Crystal record: Ta2Re5 (C2/m)

This crystal was modelled from Ta2W5 (C2/m; itself made from W by substitution) by replacing W by Re.

r2SCAN: meta-GGA DFT (our DFT code), gave the structure
HSE06: hybrid DFT (our DFT code), relaxed for itself
PBEsol: plane-wave DFT (our DFT code), relaxed for itself
HISS+SOC: hybrid DFT (our DFT code), at the r2SCAN geometry

Computing times, on virtual CPUs of a shared AMD EPYC server
Method | k-points | One run
r2SCAN (our DFT code) | 9×9×7 | 1.7 min on 1 CPU
r2SCAN (VASP) | 9×9×7 | not given
PBEsol (our DFT code) | 9×9×7 | 57 s on 1 CPU
r2SCAN+SOC (our DFT code) | 9×9×7 | 1.9 min on 2 CPUs
HISS+SOC (our DFT code) | 7×7×6 | 4.4 min on 16 CPUs
HSE06 (our DFT code) | 7×7×6 | 58 s on 4 CPUs
One run is the wall time to compute the 7-atom cell from scratch, at fixed geometry with those k-points, plus any analysis of its bands, orbitals and charges, which differs between methods.

HSE06 tends to make a metal's bands too wide and its moments too large, so a GGA is often nearer to measurement. HISS+SOC tends to make a metal's bands too wide and its moments too large, so a GGA is often nearer to measurement. HISS is a doubly range-separated hybrid on PBE, with exact exchange only at middle range. The density of states is a broadened average over interpolated bands, and can be 20% or more from the value at the Fermi level itself.

The crystal is monoclinic (C2/m). Its primitive cell in POSCAR format:
Ta2Re5
1.0
4.7085 -2.2083 0.5742
4.7085 2.2083 0.5742
-0.1341 0 5.2219
Ta Re
2 5
Direct
0.1419 0.1419 0.9229
0.8581 0.8581 0.0771
0.7129 0.7129 0.6469
0.5773 0.5773 0.2161
0 0 0.5
0.4227 0.4227 0.7839
0.2871 0.2871 0.3531

Property | Method and value
Formation energy (eV/atom) | r2SCAN gives −0.103, HSE06 gives −0.151, PBEsol gives −0.035
Volume per atom (Å³) | r2SCAN gives 15.56, HSE06 gives 15.45, PBEsol gives 15.36
Density of states within 0.4 eV of E_F (states/eV per atom) | r2SCAN gives 0.66, HSE06 gives 0.53, PBEsol gives 0.71, HISS+SOC gives 0.49

It has no band gap in r2SCAN, and the states at the Fermi level are mainly Re d. It has none in HISS+SOC or HSE06 either.

At 0 K, the machine-learned potential PET-OMAD-S finds no imaginary vibration in a supercell of 56 atoms.